Relaxed structures: Mn2FeGa

Biaxial strain was applied to Mn2FeGa in the (001) plane. Positive strain is tensile. The atoms and the rest of the lattice relaxed, so that the only stress is the imposed one.

Mn2FeGa (F-43m), spin-polarized, relaxed in r2SCAN (doubtful):
{"group": "F-43m", "cell": {"a": 5.844}, "sites": [["Fe", "4b", 0, 0, 0.5], ["Ga", "4c", 0.25, 0.25, 0.25], ["Mn", "4a", 0, 0, 0], ["Mn", "4d", 0.25, 0.25, 0.75]]}

Mn2FeGa (F-43m), spin-polarized, relaxed in HSE06 (doubtful):
{"group": "F-43m", "cell": {"a": 6.272}, "sites": [["Fe", "4b", 0, 0, 0.5], ["Ga", "4c", 0.25, 0.25, 0.25], ["Mn", "4a", 0, 0, 0], ["Mn", "4d", 0.25, 0.25, 0.75]]}

Mn2FeGa (F-43m), spin-polarized, relaxed in HSE12 (doubtful):
{"group": "F-43m", "cell": {"a": 6.298}, "sites": [["Fe", "4b", 0, 0, 0.5], ["Ga", "4c", 0.25, 0.25, 0.25], ["Mn", "4a", 0, 0, 0], ["Mn", "4d", 0.25, 0.25, 0.75]]}

Mn2FeGa (F-43m), -1% biaxial strain in the (001) plane, spin-polarized, relaxed in r2SCAN:
{"group": "I-4m2", "cell": {"a": 4.091, "c": 5.946}, "sites": [["Fe", "2b", 0, 0, 0.5], ["Ga", "2c", 0, 0.5, 0.25], ["Mn", "2a", 0, 0, 0], ["Mn", "2d", 0, 0.5, 0.75]]}

Mn2FeGa (F-43m), -1% biaxial strain in the (001) plane, spin-polarized, relaxed in PBEsol (doubtful):
{"group": "I-4m2", "cell": {"a": 3.969, "c": 5.757}, "sites": [["Fe", "2b", 0, 0, 0.5], ["Ga", "2c", 0, 0.5, 0.25], ["Mn", "2a", 0, 0, 0], ["Mn", "2d", 0, 0.5, 0.75]]}

Mn2FeGa (F-43m), -1% biaxial strain in the (001) plane, spin-polarized, relaxed in HSE06 (doubtful):
{"group": "I-4m2", "cell": {"a": 4.391, "c": 6.353}, "sites": [["Fe", "2b", 0, 0, 0.5], ["Ga", "2c", 0, 0.5, 0.25], ["Mn", "2a", 0, 0, 0], ["Mn", "2d", 0, 0.5, 0.75]]}

Mn2FeGa (F-43m), -1% biaxial strain in the (001) plane, spin-polarized, relaxed in HSE12 (doubtful):
{"group": "I-4m2", "cell": {"a": 4.409, "c": 6.434}, "sites": [["Fe", "2b", 0, 0, 0.5], ["Ga", "2c", 0, 0.5, 0.25], ["Mn", "2a", 0, 0, 0], ["Mn", "2d", 0, 0.5, 0.75]]}

Mn2FeGa (F-43m), -2% biaxial strain in the (001) plane, spin-polarized, relaxed in r2SCAN:
{"group": "I-4m2", "cell": {"a": 4.05, "c": 6.055}, "sites": [["Fe", "2b", 0, 0, 0.5], ["Ga", "2c", 0, 0.5, 0.25], ["Mn", "2a", 0, 0, 0], ["Mn", "2d", 0, 0.5, 0.75]]}

Mn2FeGa (F-43m), -2% biaxial strain in the (001) plane, spin-polarized, relaxed in PBEsol (doubtful):
{"group": "I-4m2", "cell": {"a": 3.929, "c": 5.849}, "sites": [["Fe", "2b", 0, 0, 0.5], ["Ga", "2c", 0, 0.5, 0.25], ["Mn", "2a", 0, 0, 0], ["Mn", "2d", 0, 0.5, 0.75]]}

Mn2FeGa (F-43m), -2% biaxial strain in the (001) plane, spin-polarized, relaxed in HSE06 (doubtful):
{"group": "I-4m2", "cell": {"a": 4.346, "c": 6.473}, "sites": [["Fe", "2b", 0, 0, 0.5], ["Ga", "2c", 0, 0.5, 0.25], ["Mn", "2a", 0, 0, 0], ["Mn", "2d", 0, 0.5, 0.75]]}

Mn2FeGa (F-43m), -2% biaxial strain in the (001) plane, spin-polarized, relaxed in HSE12 (doubtful):
{"group": "I-4m2", "cell": {"a": 4.364, "c": 6.538}, "sites": [["Fe", "2b", 0, 0, 0.5], ["Ga", "2c", 0, 0.5, 0.25], ["Mn", "2a", 0, 0, 0], ["Mn", "2d", 0, 0.5, 0.75]]}

Mn2FeGa (F-43m), -3% biaxial strain in the (001) plane, spin-polarized, relaxed in r2SCAN (doubtful):
{"group": "I-4m2", "cell": {"a": 4.008, "c": 6.179}, "sites": [["Fe", "2b", 0, 0, 0.5], ["Ga", "2c", 0, 0.5, 0.25], ["Mn", "2a", 0, 0, 0], ["Mn", "2d", 0, 0.5, 0.75]]}

Mn2FeGa (F-43m), -3% biaxial strain in the (001) plane, spin-polarized, relaxed in PBEsol (doubtful):
{"group": "I-4m2", "cell": {"a": 3.889, "c": 5.951}, "sites": [["Fe", "2b", 0, 0, 0.5], ["Ga", "2c", 0, 0.5, 0.25], ["Mn", "2a", 0, 0, 0], ["Mn", "2d", 0, 0.5, 0.75]]}

Mn2FeGa (F-43m), -3% biaxial strain in the (001) plane, spin-polarized, relaxed in HSE06 (doubtful):
{"group": "I-4m2", "cell": {"a": 4.302, "c": 6.77}, "sites": [["Fe", "2b", 0, 0, 0.5], ["Ga", "2c", 0, 0.5, 0.25], ["Mn", "2a", 0, 0, 0], ["Mn", "2d", 0, 0.5, 0.75]]}

Mn2FeGa (F-43m), -3% biaxial strain in the (001) plane, spin-polarized, relaxed in HSE12 (doubtful):
{"group": "I-4m2", "cell": {"a": 4.319, "c": 6.688}, "sites": [["Fe", "2b", 0, 0, 0.5], ["Ga", "2c", 0, 0.5, 0.25], ["Mn", "2a", 0, 0, 0], ["Mn", "2d", 0, 0.5, 0.75]]}

Mn2FeGa (F-43m), -3% biaxial strain in the (001) plane, other dimensions held, spin-polarized, relaxed in r2SCAN:
{"group": "I-4m2", "cell": {"a": 4.008, "c": 5.844}, "sites": [["Fe", "2b", 0, 0, 0.5], ["Ga", "2c", 0, 0.5, 0.25], ["Mn", "2a", 0, 0, 0], ["Mn", "2d", 0, 0.5, 0.75]]}

Mn2FeGa (F-43m), -3% biaxial strain in the (001) plane, other dimensions held, spin-polarized, relaxed in PBEsol (doubtful):
{"group": "I-4m2", "cell": {"a": 3.889, "c": 5.67}, "sites": [["Fe", "2b", 0, 0, 0.5], ["Ga", "2c", 0, 0.5, 0.25], ["Mn", "2a", 0, 0, 0], ["Mn", "2d", 0, 0.5, 0.75]]}

Mn2FeGa (F-43m), -3% biaxial strain in the (001) plane, other dimensions held, spin-polarized, relaxed in HSE06 (doubtful):
{"group": "I-4m2", "cell": {"a": 4.302, "c": 6.272}, "sites": [["Fe", "2b", 0, 0, 0.5], ["Ga", "2c", 0, 0.5, 0.25], ["Mn", "2a", 0, 0, 0], ["Mn", "2d", 0, 0.5, 0.75]]}

Mn2FeGa (F-43m), -3% biaxial strain in the (001) plane, other dimensions held, spin-polarized, relaxed in HSE12 (doubtful):
{"group": "I-4m2", "cell": {"a": 4.319, "c": 6.298}, "sites": [["Fe", "2b", 0, 0, 0.5], ["Ga", "2c", 0, 0.5, 0.25], ["Mn", "2a", 0, 0, 0], ["Mn", "2d", 0, 0.5, 0.75]]}
